Magnetic moments of Cs2KV2F9 (P63/mmc)

The starting structure is that of Cs3Fe2F9 (P-62c), with Fe replaced by V, and the Cs on one of its sites replaced by K.

VASP relaxed the atoms and the lattice in PBE+U, with PBE PAW potentials (F, K_sv, V_pv, Cs_sv), a 520 eV cutoff, Gaussian smearing of 0.05 eV, U = 3.25 eV on V d and 4×4×2 k-points along the computed cell's own vectors. r2SCAN was run once at that geometry, with no U, from the same starting spins. The spins are collinear and spin–orbit coupling is left out, so no moment has an orbital part. An atom's moment is the part within a sphere round it, so the atoms' moments needn't add up to the cell's. In a test, such moments on V to Ni lay typically 0.2 to 0.4 μB from measured ordered moments. In a test, a search of spin orders like the one below ended with antiparallel spins for three in four known antiferromagnets, and with parallel ones for seven in eight ferromagnets.

Computing times, on virtual CPUs of a shared Intel Xeon server
Method | k-points | Work | Runs | Total CPU time
PBE+U (VASP) | 4×4×2 | 1 cell of 28 atoms, relaxed | 5 | 4.1 h
r2SCAN (VASP) | 4×4×2 | 1 cell of 28 atoms, fixed geometry | 1 | 2.7 h
A total includes any relaxation, mostly from another method's geometry, and further runs for band edges, spin states, other properties or references, whose cells and meshes can differ.

The PBE+U formation energy is against the pure elements, each relaxed by the same method but with no U on V. It includes the fitted corrections of Wang et al. (2021) that the Materials Project uses: −0.462 eV for each F and −1.700 eV for each V. In a test on known compounds, such values lay typically 0.05 eV per atom from measured enthalpies, and over 0.18 in one case of ten. It doesn't show whether the crystal is stable against other compounds.

The crystal is hexagonal (P63/mmc). Its 28-atom cell in JSON:
{"lattice_angstrom": [[6.2717, 0.0, 0.0], [-3.1359, 5.4315, 0.0], [0.0, 0.0, 15.5079]], "species": ["F", "F", "F", "F", "F", "F", "F", "F", "F", "F", "F", "F", "F", "F", "F", "F", "F", "F", "K", "K", "V", "V", "V", "V", "Cs", "Cs", "Cs", "Cs"], "fractional": [[0.7272, 0.8636, 0.75], [0.1364, 0.8636, 0.75], [0.1364, 0.2728, 0.75], [0.8636, 0.7272, 0.25], [0.8636, 0.1364, 0.25], [0.2728, 0.1364, 0.25], [0.6872, 0.8436, 0.4016], [0.1564, 0.8436, 0.4016], [0.1564, 0.3128, 0.4016], [0.6872, 0.8436, 0.0984], [0.1564, 0.8436, 0.0984], [0.1564, 0.3128, 0.0984], [0.8436, 0.6872, 0.9016], [0.8436, 0.1564, 0.9016], [0.3128, 0.1564, 0.9016], [0.8436, 0.6872, 0.5984], [0.8436, 0.1564, 0.5984], [0.3128, 0.1564, 0.5984], [0.6667, 0.3333, 0.75], [0.3333, 0.6667, 0.25], [0.0, 0.0, 0.8443], [0.0, 0.0, 0.6557], [0.0, 0.0, 0.3443], [0.0, 0.0, 0.1557], [0.6667, 0.3333, 0.437], [0.6667, 0.3333, 0.063], [0.3333, 0.6667, 0.937], [0.3333, 0.6667, 0.563]]}

Spin moments in μB, in the same order of atoms:
PBE+U: 0.00 0.00 0.00 0.00 0.00 0.00 0.01 0.01 0.01 0.01 0.01 0.01 0.01 0.01 0.01 0.01 0.01 0.01 0.00 0.00 1.89 1.89 1.89 1.89 0.00 0.00 0.00 0.00
r2SCAN: −0.01 −0.01 −0.01 −0.01 −0.01 −0.01 0.01 0.01 0.01 0.01 0.01 0.01 0.01 0.01 0.01 0.01 0.01 0.01 0.00 0.00 1.87 1.87 1.87 1.87 0.00 0.00 0.00 0.00

Property | Method and value
Net spin moment of the 28-atom cell | PBE+U gives 8.00 μB, r2SCAN gives 8.00 μB
Formation energy | PBE+U gives −3.193 eV/atom
Volume | PBE+U gives 18.87 Å³ per atom

In PBE+U the state given has parallel spins, and a gap at the computed k-points. Its spins started with sizes of 3 μB on V. The crystal was first relaxed from a start with parallel spins, and two other patterns of signs were then tried at that geometry. The first state is the one given. The nearest other had antiparallel spins that cancel, and lay within 1 meV per atom of V of it, above or below. So small a difference leaves the true order open. The relaxation kept the symmetry of the atoms and their starting spins. Any distortions of under 0.02 Å were then averaged out. The crystal started in the space group P-62c and ended in P63/mmc.